Relaxed structures from a DFT study of interstitial Al in Dy2O3 (Ia-3)

They can include metastable forms and reference structures, such as a clean host or a free molecule. Learned potentials proposed many of the starting structures, and made any amorphous part.

A periodic cell (AlDy32O48, charge +3), relaxed in r2SCAN:
81
Lattice="0 0 -10.5989 0 10.5989 0 10.5989 0 0" pbc="T T T"
O 3.84 1.37 -9.581
O 6.76 3.917 -9.586
O 1.468 6.694 -9.557
O 9.068 9.181 -9.533
O 6.714 1.094 -9.159
O 0.978 3.823 -9.242
O 6.296 6.774 -9.228
O 4.27 9.107 -9.234
O 3.878 4.24 -9.116
O 9.169 6.257 -9.144
O 9.978 1.118 -8.985
O 1.326 9.628 -9.006
Dy 5.279 2.69 -8.319
Dy 10.541 7.729 -8.343
Dy 2.303 5.293 -7.956
Dy 7.536 5.294 -7.957
Al 0.307 10.59 -7.957
Dy 3.208 10.592 -7.956
Dy 8.106 10.592 -7.957
Dy 10.544 2.853 -7.573
Dy 5.28 7.893 -7.597
O 1.324 0.954 -6.906
O 9.975 9.465 -6.93
O 9.169 4.324 -6.773
O 3.879 6.345 -6.797
O 6.713 9.491 -6.756
O 4.269 1.479 -6.68
O 6.297 3.809 -6.688
O 0.978 6.763 -6.672
O 9.057 1.401 -6.386
O 1.468 3.889 -6.358
O 6.76 6.668 -6.328
O 3.841 9.213 -6.334
Dy 2.68 2.322 -5.298
Dy 7.891 3.006 -5.302
Dy 5.253 5.297 -5.296
Dy 10.575 5.292 -5.253
Dy 2.607 7.628 -5.307
Dy 5.287 10.593 -5.263
Dy 7.857 8.24 -5.229
Dy 10.503 0.107 -5.072
O 6.78 1.358 -4.256
O 3.764 3.913 -4.271
O 9.081 6.669 -4.261
O 1.437 9.27 -4.253
O 1.074 1.555 -3.935
O 9.516 3.782 -3.929
O 4.207 6.8 -3.938
O 6.333 9.059 -3.929
O 3.926 1.038 -3.817
O 6.628 4.258 -3.811
O 1.35 6.347 -3.809
O 9.171 9.532 -3.814
Dy 5.266 2.672 -3.001
Dy 10.59 7.905 -3.003
Dy 2.964 5.292 -2.658
Dy 8.246 5.293 -2.659
Dy 2.341 10.592 -2.659
Dy 7.548 10.593 -2.657
Dy 10.589 2.681 -2.313
Dy 5.267 7.915 -2.316
O 9.171 1.054 -1.502
O 1.351 4.237 -1.508
O 6.629 6.327 -1.504
O 3.925 9.548 -1.497
O 6.331 1.528 -1.388
O 4.207 3.786 -1.377
O 9.515 6.803 -1.387
O 1.076 9.03 -1.381
O 1.438 1.315 -1.065
O 9.079 3.917 -1.054
O 6.781 9.226 -1.06
O 3.765 6.673 -1.046
Dy 10.501 10.477 -0.244
Dy 7.855 2.342 -0.087
Dy 10.576 5.293 -0.065
Dy 5.289 10.591 -0.055
Dy 2.607 2.956 -0.009
Dy 5.251 5.286 -0.018
Dy 7.89 7.582 -0.013
Dy 2.68 8.264 -0.017

A periodic cell (AlDy32O48, charge +1), relaxed in r2SCAN:
81
Lattice="0 0 -10.5989 0 10.5989 0 10.5989 0 0" pbc="T T T"
Dy 5.378 0.002 -10.58
Dy 5.285 5.285 -10.595
Dy 7.859 7.507 -10.578
Dy 2.674 3.061 -10.44
Al 0.99 0.987 -9.616
O 4.023 1.428 -9.61
O 6.832 3.944 -9.566
O 1.501 6.807 -9.52
O 8.966 9.118 -9.515
O 9.768 1.255 -9.442
O 1.152 9.765 -9.359
O 0.996 4.021 -9.178
O 6.288 6.776 -9.203
O 4.209 9.168 -9.197
O 6.805 1.085 -9.102
O 3.927 4.279 -9.063
O 9.237 6.362 -9.089
Dy 5.383 2.681 -8.297
Dy 10.571 7.973 -8.283
Dy 3.061 0.167 -7.931
Dy 7.629 5.311 -7.927
Dy 2.306 5.382 -7.925
Dy 8.338 10.59 -7.93
Dy 5.287 7.98 -7.598
Dy 0.162 2.672 -7.547
O 9.253 4.266 -6.802
O 3.94 6.381 -6.768
O 6.695 9.581 -6.806
O 4.279 1.542 -6.677
O 6.379 3.837 -6.662
O 1.04 6.832 -6.661
O 1.427 0.997 -6.586
O 9.581 9.125 -6.626
O 9.166 1.408 -6.394
O 1.541 3.928 -6.325
O 6.798 6.7 -6.343
O 3.803 9.256 -6.338
Dy 5.286 0.009 -5.318
Dy 7.98 3.007 -5.315
Dy 0.008 5.285 -5.32
Dy 5.315 5.317 -5.288
Dy 2.677 7.632 -5.294
Dy 7.944 8.288 -5.303
Dy 0.002 0.027 -5.228
Dy 2.678 2.307 -5.222
O 6.776 1.401 -4.314
O 9.097 6.643 -4.288
O 3.836 3.941 -4.224
O 1.514 9.239 -4.242
O 6.318 9.098 -3.961
O 9.581 3.797 -3.908
O 4.26 6.801 -3.904
O 3.945 1.041 -3.772
O 1.084 1.503 -3.798
O 6.7 4.263 -3.806
O 1.402 6.288 -3.831
O 9.227 9.54 -3.708
Dy 0.025 7.858 -3.099
Dy 5.313 2.678 -2.974
Dy 7.508 0.026 -2.742
Dy 8.289 5.302 -2.661
Dy 3.007 5.289 -2.624
Dy 2.321 10.574 -2.63
Dy 10.59 2.674 -2.265
Dy 5.303 7.944 -2.315
O 9.117 1.089 -1.633
O 6.643 6.315 -1.506
O 1.09 8.966 -1.49
O 3.978 9.582 -1.48
O 6.363 1.517 -1.366
O 4.267 3.803 -1.35
O 1.408 4.21 -1.438
O 9.538 6.897 -1.378
O 6.895 9.225 -1.066
O 9.125 3.979 -1.022
O 3.8 6.696 -1.024
O 1.248 1.151 -0.838
Dy 10.072 10.067 -0.535
Dy 7.976 2.321 -0.03
Dy 0.026 5.378 -0.004
Dy 2.674 8.337 -0.016

A periodic cell (AlDy32O48, charge -1), relaxed in r2SCAN:
81
Lattice="0 0 -10.5989 0 10.5989 0 10.5989 0 0" pbc="T T T"
Dy 2.632 2.973 -10.59
Dy 5.234 5.325 -10.594
Dy 2.637 8.345 -10.584
O 3.92 1.423 -9.62
O 6.757 3.956 -9.582
O 9.058 9.186 -9.618
O 1.437 6.765 -9.518
O 9.447 1.691 -9.336
O 1.675 9.986 -9.348
O 1.024 3.842 -9.241
O 6.331 6.765 -9.216
O 4.376 9.054 -9.24
O 6.69 1.042 -9.113
O 3.896 4.266 -9.1
O 9.183 6.285 -9.103
Dy 5.336 2.675 -8.324
Dy 10.464 7.868 -8.163
Dy 2.256 5.297 -7.941
Dy 7.574 5.279 -7.942
Dy 3.414 10.577 -7.922
Dy 8.362 10.572 -7.931
Al 0.83 10.394 -7.786
Dy 10.53 2.675 -7.66
Dy 5.343 7.912 -7.565
O 1.651 1.3 -7.165
O 9.187 4.262 -6.779
O 3.864 6.36 -6.814
O 6.668 9.557 -6.774
O 6.316 3.821 -6.677
O 0.948 6.664 -6.665
O 4.405 1.524 -6.628
O 9.293 8.836 -6.568
O 9.068 1.376 -6.283
O 1.463 3.918 -6.322
O 6.74 6.612 -6.321
O 3.985 9.198 -6.249
Dy 2.514 7.735 -5.433
Dy 2.654 2.295 -5.348
Dy 7.91 2.996 -5.298
Dy 5.203 5.296 -5.304
Dy 10.576 5.253 -5.263
Dy 5.373 0.004 -5.242
Dy 7.834 8.176 -5.201
Dy 10.488 10.451 -5.231
O 3.743 3.914 -4.262
O 6.809 1.393 -4.199
O 9.066 6.613 -4.197
O 1.444 9.205 -4.137
O 1.009 1.462 -4.029
O 4.209 6.818 -3.95
O 9.489 3.776 -3.915
O 6.306 9.126 -3.858
O 3.899 1.049 -3.801
O 6.6 4.264 -3.803
O 1.342 6.35 -3.818
O 9.188 9.477 -3.752
Dy 5.253 2.654 -2.989
Dy 10.58 7.902 -2.938
Dy 2.955 5.329 -2.678
Dy 2.281 0.007 -2.64
Dy 8.232 5.277 -2.638
Dy 7.597 10.594 -2.629
Dy 10.588 2.657 -2.344
Dy 5.237 7.945 -2.315
O 9.207 1.08 -1.548
O 1.354 4.274 -1.509
O 6.608 6.336 -1.505
O 3.901 9.567 -1.491
O 6.309 1.484 -1.404
O 4.222 3.817 -1.374
O 9.504 6.771 -1.355
O 0.995 9.097 -1.332
O 1.461 1.411 -1.1
O 9.104 3.942 -1.066
O 6.784 9.204 -1.059
O 3.742 6.689 -1.043
Dy 7.897 2.364 -0.051
Dy 5.346 0.002 -0.029
Dy 10.524 0.048 -0.006
Dy 10.587 5.313 -0.008
Dy 7.911 7.581 -0.002

A periodic cell (AlDy32O48, atomic moments summing to 0.7 μB), relaxed in r2SCAN:
81
Lattice="0 0 -10.5989 0 10.5989 0 10.5989 0 0" pbc="T T T"
Dy 5.349 0.004 -10.58
Dy 2.676 3.057 -10.434
Al 0.986 0.987 -9.617
O 4.017 1.445 -9.588
O 6.835 3.945 -9.57
O 1.505 6.789 -9.52
O 8.968 9.135 -9.491
O 9.758 1.308 -9.404
O 1.201 9.759 -9.297
O 1.018 4.018 -9.16
O 6.323 6.808 -9.235
O 4.204 9.171 -9.187
O 6.788 1.085 -9.098
O 3.943 4.296 -9.06
O 9.242 6.369 -9.11
Dy 5.384 2.688 -8.29
Dy 10.575 7.978 -8.297
Dy 8.335 0.002 -7.935
Dy 3.058 0.171 -7.928
Dy 7.635 5.327 -7.949
Dy 2.314 5.386 -7.916
Dy 5.292 7.978 -7.611
Dy 0.172 2.676 -7.547
O 9.258 4.282 -6.799
O 3.939 6.389 -6.764
O 6.688 9.584 -6.812
O 4.295 1.544 -6.661
O 6.387 3.839 -6.665
O 1.035 6.837 -6.659
O 9.585 9.128 -6.667
O 1.445 1.018 -6.587
O 9.172 1.418 -6.402
O 6.788 6.693 -6.365
O 1.544 3.944 -6.308
O 3.807 9.258 -6.323
Dy 0.003 0.025 -5.256
Dy 5.306 0.006 -5.297
Dy 7.978 2.993 -5.314
Dy 0.006 5.308 -5.299
Dy 5.315 5.315 -5.289
Dy 2.655 7.636 -5.276
Dy 7.942 8.296 -5.33
Dy 2.688 2.315 -5.219
O 6.809 1.369 -4.282
O 9.071 6.649 -4.29
O 3.84 3.94 -4.217
O 1.493 9.243 -4.236
O 6.315 9.071 -3.956
O 9.584 3.793 -3.916
O 4.24 6.789 -3.912
O 9.192 9.563 -3.883
O 3.946 1.035 -3.768
O 1.084 1.507 -3.816
O 6.693 4.24 -3.817
O 1.369 6.323 -3.795
Dy 5.328 2.656 -2.97
Dy 10.527 7.928 -3.044
Dy 8.296 5.275 -2.662
Dy 7.561 10.527 -2.677
Dy 2.993 5.292 -2.627
Dy 2.308 10.576 -2.627
Dy 0.002 2.669 -2.269
Dy 5.275 7.943 -2.308
O 9.134 1.113 -1.634
O 6.648 6.314 -1.533
O 1.113 8.97 -1.47
O 3.937 9.586 -1.477
O 6.368 1.494 -1.363
O 1.417 4.203 -1.434
O 9.562 6.721 -1.412
O 4.281 3.806 -1.347
O 9.128 3.937 -1.019
O 3.793 6.689 -1.019
O 6.722 9.193 -1.042
O 1.306 1.201 -0.846
Dy 10.087 10.087 -0.517
Dy 7.927 7.56 -0.077
Dy 7.976 2.308 -0.029
Dy 0.025 5.349 -0.002
Dy 5.307 5.306 0.001
Dy 2.669 8.336 -0.004

A periodic cell (AlDy32O48, charge +2, atomic moments summing to 0.6 μB), relaxed in r2SCAN:
81
Lattice="0 0 -10.5989 0 10.5989 0 10.5989 0 0" pbc="T T T"
Dy 5.259 5.289 -10.598
Dy 2.655 8.264 -10.585
O 3.873 1.38 -9.586
O 6.783 3.929 -9.581
O 9.067 9.168 -9.552
O 1.433 6.699 -9.541
O 6.74 1.083 -9.157
O 0.987 3.819 -9.248
O 9.153 6.194 -9.238
O 6.29 6.788 -9.214
O 4.278 9.109 -9.231
O 3.887 4.237 -9.107
O 9.986 1.127 -9.001
O 1.368 9.675 -9.044
Dy 5.316 2.707 -8.316
Dy 10.427 7.699 -8.258
Al 0.364 0.029 -7.997
Dy 3.237 0.008 -7.96
Dy 2.295 5.309 -7.962
Dy 8.135 10.564 -7.95
Dy 7.569 5.372 -7.902
Dy 10.542 2.86 -7.577
Dy 5.266 7.894 -7.579
O 10.053 9.545 -6.963
O 1.357 1.004 -6.937
O 9.157 4.295 -6.771
O 3.868 6.339 -6.796
O 6.697 9.508 -6.759
O 4.287 1.495 -6.678
O 6.301 3.823 -6.678
O 1.041 6.767 -6.67
O 9.056 1.409 -6.376
O 1.453 3.906 -6.358
O 6.642 6.658 -6.257
O 3.833 9.222 -6.329
Dy 2.67 2.325 -5.31
Dy 7.886 3.003 -5.3
Dy 5.213 5.275 -5.29
Dy 10.527 5.35 -5.295
Dy 2.605 7.63 -5.306
Dy 7.878 8.159 -5.285
Dy 5.305 10.579 -5.258
Dy 10.501 0.107 -5.094
O 1.439 9.271 -4.253
O 6.777 1.358 -4.247
O 3.737 3.898 -4.242
O 9.053 6.657 -4.2
O 1.076 1.549 -3.946
O 9.51 3.789 -3.938
O 4.186 6.789 -3.922
O 6.317 9.062 -3.929
O 3.921 1.037 -3.819
O 6.611 4.246 -3.8
O 1.333 6.351 -3.809
O 9.175 9.526 -3.844
Dy 5.26 2.661 -2.988
Dy 10.577 7.908 -3.003
Dy 2.343 10.587 -2.661
Dy 7.555 10.569 -2.678
Dy 2.95 5.293 -2.649
Dy 8.235 5.277 -2.646
Dy 10.59 2.679 -2.329
Dy 5.264 7.912 -2.32
O 9.178 1.042 -1.512
O 1.361 4.214 -1.515
O 6.618 6.32 -1.498
O 3.923 9.546 -1.488
O 6.34 1.519 -1.385
O 4.212 3.788 -1.365
O 9.517 6.798 -1.398
O 1.078 9.024 -1.389
O 1.444 1.311 -1.07
O 9.094 3.901 -1.064
O 6.782 9.218 -1.068
O 3.753 6.67 -1.027
Dy 10.503 10.462 -0.248
Dy 7.868 2.344 -0.081
Dy 10.591 5.306 -0.072
Dy 5.304 10.583 -0.052
Dy 2.613 2.95 -0.002
Dy 7.896 7.561 -0.021

A periodic cell (AlDy32O48, charge +1), relaxed in r2SCAN:
81
Lattice="0 0 -10.5989 0 10.5989 0 10.5989 0 0" pbc="T T T"
Dy 5.365 0.004 -10.565
Dy 2.672 8.267 -10.559
Al 0.145 2.532 -10.11
O 3.896 1.392 -9.561
O 6.789 3.997 -9.555
O 1.462 6.573 -9.577
O 9.032 9.193 -9.499
O 6.337 6.841 -9.221
O 4.254 9.135 -9.21
O 6.795 1.129 -9.117
O 9.922 1.327 -9.075
O 1.268 3.481 -9.09
O 3.981 4.291 -9.122
O 9.216 6.349 -9.145
O 1.354 9.48 -9.099
Dy 5.357 2.671 -8.277
Dy 10.594 7.902 -8.264
Dy 2.964 0.037 -7.96
Dy 7.625 5.332 -7.952
Dy 8.328 0.017 -7.914
Dy 2.331 5.283 -7.947
Dy 5.304 7.989 -7.603
Dy 0.037 2.646 -7.305
O 9.231 4.301 -6.776
O 3.909 6.379 -6.836
O 6.683 9.608 -6.808
O 1.414 1.021 -6.65
O 4.257 1.532 -6.67
O 6.348 3.849 -6.693
O 1.08 6.801 -6.689
O 9.59 9.126 -6.645
O 3.798 9.271 -6.36
O 9.115 1.381 -6.268
O 1.525 3.951 -6.273
O 6.792 6.713 -6.336
Dy 5.296 0.031 -5.31
Dy 7.92 3.042 -5.307
Dy 5.263 5.332 -5.346
Dy 0.011 5.363 -5.295
Dy 2.663 7.645 -5.317
Dy 7.945 8.344 -5.311
Dy 2.683 2.31 -5.231
Dy 0.011 10.59 -5.226
O 6.791 1.409 -4.269
O 9.161 6.771 -4.336
O 3.806 3.955 -4.247
O 1.557 9.273 -4.2
O 9.539 3.869 -4.008
O 4.247 6.832 -3.95
O 6.628 4.304 -3.89
O 6.34 9.146 -3.936
O 3.927 1.052 -3.763
O 1.053 1.519 -3.794
O 1.387 6.379 -3.808
O 9.234 9.579 -3.761
Dy 5.333 2.691 -3.023
Dy 0.017 7.959 -3.013
Dy 8.149 5.464 -2.805
Dy 7.594 0.041 -2.653
Dy 2.992 5.337 -2.659
Dy 2.305 0.019 -2.615
Dy 10.457 2.765 -2.344
Dy 5.255 8.024 -2.332
O 9.207 1.054 -1.45
O 1.367 4.255 -1.48
O 6.616 6.453 -1.534
O 6.311 1.523 -1.387
O 4.345 3.883 -1.416
O 8.754 4.079 -1.372
O 9.511 6.88 -1.411
O 1.103 9.087 -1.383
O 3.918 9.614 -1.438
O 3.795 6.704 -1.058
O 6.808 9.264 -1.061
O 1.275 1.508 -0.622
Dy 7.895 2.481 -0.105
Dy 10.473 5.345 -0.121
Dy 10.498 10.332 -0.052
Dy 2.901 3.023 -0.023
Dy 5.331 5.38 -0.016
Dy 7.899 7.625 -0.011

A periodic cell (AlDy32O48, atomic moments summing to 0.6 μB), relaxed in r2SCAN:
81
Lattice="0 0 -10.5989 0 10.5989 0 10.5989 0 0" pbc="T T T"
Dy 5.338 0.054 -10.567
Dy 7.902 2.307 -10.558
Dy 10.481 0.001 -10.451
Dy 10.495 4.993 -10.514
Dy 5.295 5.334 -10.533
Dy 7.927 7.74 -10.486
Dy 2.958 8.213 -10.435
O 1.233 6.746 -9.982
O 3.804 1.374 -9.515
O 6.801 3.944 -9.508
O 9.524 1.549 -9.167
O 1.113 3.768 -9.188
O 6.386 6.802 -9.177
O 8.766 9.355 -9.207
O 3.921 4.212 -9.111
O 9.222 6.314 -9.108
O 4.414 9.245 -9.143
O 1.387 9.523 -9.094
O 6.633 1.129 -9.046
Dy 5.268 2.681 -8.229
Dy 10.47 8.031 -8.233
Dy 2.378 5.398 -8.043
Dy 3.013 -0.001 -7.916
Dy 7.603 5.302 -7.914
Dy 8.14 0.124 -7.767
Dy 0.044 2.638 -7.56
Dy 5.241 7.876 -7.598
O 1.396 1.042 -6.765
O 9.243 4.238 -6.811
O 1.047 6.794 -6.772
O 3.931 6.229 -6.686
O 6.61 9.543 -6.71
O 4.255 1.487 -6.615
O 6.358 3.796 -6.622
O 9.534 9.127 -6.57
O 1.562 3.941 -6.368
O 6.78 6.66 -6.307
O 3.795 9.198 -6.32
O 9.172 1.429 -6.242
Dy 0.038 5.245 -5.362
Dy 0.022 0.02 -5.282
Dy 2.666 2.319 -5.258
Dy 7.961 2.998 -5.257
Dy 2.687 7.549 -5.33
Dy 7.902 8.294 -5.287
Dy 5.312 5.281 -5.233
Dy 5.266 10.571 -5.241
O 9.107 6.639 -4.308
O 1.525 9.207 -4.298
O 6.793 1.367 -4.245
O 3.81 3.917 -4.189
O 1.087 1.455 -3.885
O 9.6 3.787 -3.927
O 1.409 6.278 -3.91
O 4.269 6.792 -3.891
O 6.353 9.105 -3.884
O 9.232 9.564 -3.807
O 3.918 1.022 -3.73
O 6.7 4.241 -3.744
Dy 0.033 7.907 -3.272
Dy 5.304 2.645 -2.954
Dy 8.322 5.282 -2.655
Dy 2.968 5.295 -2.607
Dy 2.347 10.515 -2.603
Dy 7.634 10.592 -2.628
Dy 0.004 2.56 -2.312
Dy 5.355 7.933 -2.287
O 1.351 4.137 -1.474
O 9.875 6.613 -1.486
O 1.304 8.695 -1.5
O 9.223 1.012 -1.428
O 6.365 1.515 -1.359
O 6.786 6.39 -1.446
O 3.991 9.543 -1.417
O 4.254 3.802 -1.342
O 9.038 3.854 -1.083
O 3.89 6.656 -1.079
O 1.469 1.23 -0.997
O 6.809 9.263 -1.025
Al 0.166 7.798 -0.475
Dy 2.676 2.927 -0.003

A periodic cell (AlDy64O96, charge +3), relaxed in r2SCAN:
161
Lattice="-10.5989 -10.5989 0 -10.5989 0 -10.5989 0 -10.5989 -10.5989" pbc="T T T"
O -12.11 -12.014 -20.122
O -14.858 -14.431 -19.821
O -17.288 -16.959 -19.715
Dy -13.601 -15.939 -18.549
Dy -13.052 -10.599 -18.548
Al -10.253 -10.6 -18.549
Dy -15.9 -13.28 -18.216
Dy -10.617 -7.739 -18.153
O -11.183 -11.719 -17.532
O -9.242 -9.638 -17.498
O -17.256 -14.86 -17.403
O -14.451 -11.706 -17.355
O -16.915 -19.701 -17.272
O -14.849 -17.406 -17.273
O -12.111 -9.186 -16.974
O -19.699 -17.297 -16.945
O -14.392 -14.539 -16.938
Dy -13.234 -18.215 -15.902
Dy -21.186 -15.864 -15.859
Dy -15.887 -15.908 -15.902
Dy -18.526 -13.586 -15.898
Dy -7.883 -8.272 -15.885
Dy -13.331 -12.96 -15.811
Dy -10.668 -10.486 -15.664
O -17.391 -17.277 -14.865
O -12.091 -14.527 -14.859
O -9.137 -11.918 -14.85
O -14.39 -9.235 -14.861
O -14.385 -19.824 -14.837
O -11.643 -17.402 -14.516
O -16.926 -14.414 -14.524
O -14.851 -12.133 -14.526
O -9.498 -9.037 -14.533
O -11.638 -6.803 -14.531
O -14.519 -16.938 -14.408
O -19.803 -14.857 -14.4
O -9.224 -14.837 -14.401
O -12.006 -11.675 -14.446
O -6.65 -9.542 -14.408
Dy -15.887 -18.529 -13.599
Dy -10.58 -13.264 -13.582
Dy -2.997 -10.614 -13.265
Dy -18.19 -15.899 -13.249
Dy -12.904 -15.899 -13.249
Dy -13.596 -10.586 -13.233
Dy -8.251 -10.592 -13.227
Dy -12.908 -5.3 -13.249
Dy -10.58 -18.534 -12.916
Dy -15.887 -13.269 -12.899
Dy -5.299 -13.26 -12.913
Dy -10.581 -7.926 -12.896
O -12.006 -20.122 -12.051
O -9.224 -16.961 -12.096
O -14.52 -14.86 -12.091
O -17.249 -11.657 -12.09
O -6.648 -11.634 -12.093
O -11.945 -9.568 -12.135
O -9.204 -6.342 -12.097
O -11.642 -14.396 -11.982
O -20.097 -12.162 -11.965
O -9.528 -12.097 -11.979
O -14.829 -9.104 -11.982
O -4.253 -9.067 -11.972
O -6.327 -6.785 -11.973
O -11.638 -3.797 -11.967
O -6.791 -14.528 -11.65
O -14.385 -11.974 -11.66
O -9.08 -9.225 -11.651
O -12.078 -6.676 -11.654
O -12.091 -17.27 -11.639
O -17.391 -14.521 -11.632
O -3.79 -11.964 -11.637
Dy -2.733 -8.239 -10.687
Dy -7.968 -18.232 -10.596
Dy -15.888 -15.89 -10.596
Dy -10.588 -15.865 -10.616
Dy -13.233 -13.583 -10.596
Dy -18.482 -12.927 -10.612
Dy -7.937 -12.91 -10.595
Dy -15.851 -10.592 -10.63
Dy -10.579 -10.604 -10.598
Dy -5.31 -10.609 -10.613
Dy -13.225 -8.295 -10.601
Dy -7.928 -7.613 -10.6
Dy -10.587 -5.335 -10.638
Dy -13.277 -3.021 -10.609
O -9.085 -14.524 -9.553
O -12.075 -11.972 -9.553
O -17.344 -9.225 -9.581
O -14.402 -6.686 -9.571
O -3.793 -6.66 -9.56
O -9.101 -3.902 -9.552
O -6.759 -9.223 -9.548
O -9.601 -17.376 -9.227
O -14.849 -14.391 -9.224
O -16.914 -12.097 -9.225
O -6.308 -12.087 -9.229
O -11.626 -9.102 -9.239
O -9.531 -6.788 -9.235
O -11.96 -14.852 -9.108
O -9.205 -11.647 -9.106
O -14.51 -9.56 -9.11
O -3.852 -9.493 -9.143
O -6.657 -6.339 -9.095
O -11.991 -4.334 -9.131
O -0.584 -9.481 -8.966
O -9.241 -0.963 -9
Dy -10.586 -13.245 -8.283
Dy -15.868 -7.93 -8.319
Dy -5.301 -7.919 -8.282
Dy -10.617 -2.861 -8.345
Dy -8.27 -15.876 -7.962
Dy -17.952 -10.599 -7.949
Dy -12.89 -10.599 -7.949
Dy -7.592 -10.599 -7.949
Dy -8.27 -5.323 -7.937
Dy -3.002 -5.261 -7.949
Dy -10.586 -7.954 -7.615
Dy -5.269 -2.67 -7.58
O -14.51 -11.64 -6.788
O -9.205 -9.553 -6.793
O -11.96 -6.346 -6.791
O -1.392 -6.266 -6.768
O -6.689 -4.24 -6.782
O -9.531 -14.411 -6.664
O -11.626 -12.097 -6.659
O -6.308 -9.112 -6.67
O -4.26 -6.768 -6.677
O -9.601 -3.824 -6.672
O -6.758 -11.976 -6.351
O -12.075 -9.227 -6.345
O -9.084 -6.675 -6.345
O -3.803 -3.914 -6.328
O -6.745 -1.375 -6.318
Dy -13.225 -12.904 -5.298
Dy -15.851 -10.607 -5.269
Dy -10.579 -10.595 -5.301
Dy -5.31 -10.59 -5.285
Dy -7.937 -8.289 -5.303
Dy -2.678 -7.579 -5.29
Dy -10.588 -5.334 -5.282
Dy -5.314 -5.286 -5.287
Dy -7.968 -2.967 -5.303
O -9.08 -11.974 -4.248
O -6.791 -6.671 -4.249
O -1.48 -3.924 -4.245
O -9.528 -9.102 -3.92
O -6.365 -3.783 -3.932
O -4.23 -1.497 -3.917
O -11.945 -11.631 -3.763
O -6.649 -9.565 -3.806
O -3.932 -6.338 -3.798
Dy -10.581 -13.273 -3.003
Dy -5.299 -7.939 -2.986
Dy -8.251 -10.607 -2.671
Dy -7.609 -5.3 -2.65
O -3.933 -4.262 -1.502
O -6.365 -6.818 -1.368
O -9.137 -9.281 -1.049
Dy -10.669 -10.713 -0.235
Dy -5.314 -5.314 -0.013
